Relaxed structures: Mg4SnSiO8

In Mg4SnSiO8, every Sn atom was replaced by Ti, Ge or Pb. Each began in the structure of Mg4SnSiO8, and the atoms and the lattice relaxed within its symmetry.

Mg4SnSiO8 (F-43m), relaxed in optB88-vdW (SIESTA):
{"group": "F-43m", "cell": {"a": 8.458}, "sites": [["Mg", "16e", 0.1256, 0.1256, 0.6256], ["O", "16e", 0.1322, 0.1322, 0.3678], ["O", "16e", 0.1351, 0.1351, 0.8649], ["Si", "4c", 0.25, 0.25, 0.25], ["Sn", "4a", 0, 0, 0]]}

Mg4PbSiO8 (F-43m), relaxed in SCAN (VASP):
{"group": "F-43m", "cell": {"a": 8.413}, "sites": [["Mg", "16e", 0.1258, 0.1258, 0.6259], ["O", "16e", 0.1336, 0.1336, 0.3664], ["O", "16e", 0.1386, 0.1386, 0.8614], ["Pb", "4a", 0, 0, 0], ["Si", "4c", 0.25, 0.25, 0.25]]}

Mg4PbSiO8 (F-43m), relaxed in optB88-vdW (SIESTA):
{"group": "F-43m", "cell": {"a": 8.56}, "sites": [["Mg", "16e", 0.1254, 0.1254, 0.6254], ["O", "16e", 0.1329, 0.1329, 0.3671], ["O", "16e", 0.1396, 0.1396, 0.8604], ["Pb", "4a", 0, 0, 0], ["Si", "4c", 0.25, 0.25, 0.25]]}
